Relaxed structures: Co2ZrSi2

In Co2ZrSi2, every Co atom was replaced by Ti, V or Fe. Each began in the structure of Co2ZrSi2, and the atoms and the lattice relaxed within its symmetry.

Co2ZrSi2 (I4/mmm), relaxed in PBEsol (VASP):
{"group": "I4/mmm", "cell": {"a": 3.705, "c": 9.582}, "sites": [["Co", "4d", 0, 0.5, 0.25], ["Si", "4e", 0, 0, 0.3777], ["Zr", "2a", 0, 0, 0]]}

V2ZrSi2 (I4/mmm), relaxed in PBE (GPAW):
{"group": "I4/mmm", "cell": {"a": 3.723, "c": 11.128}, "sites": [["Si", "4e", 0, 0, 0.3956], ["V", "4d", 0, 0.5, 0.25], ["Zr", "2a", 0, 0, 0]]}

V2ZrSi2 (I4/mmm), relaxed in r2SCAN (VASP):
{"group": "I4/mmm", "cell": {"a": 3.712, "c": 11.063}, "sites": [["Si", "4e", 0, 0, 0.3955], ["V", "4d", 0, 0.5, 0.25], ["Zr", "2a", 0, 0, 0]]}

V2ZrSi2 (I4/mmm), held on the lattice of Co2ZrSi2, relaxed in PBEsol (VASP):
{"group": "I4/mmm", "cell": {"a": 3.705, "c": 9.582}, "sites": [["Si", "4e", 0, 0, 0.3902], ["V", "4d", 0, 0.5, 0.25], ["Zr", "2a", 0, 0, 0]]}
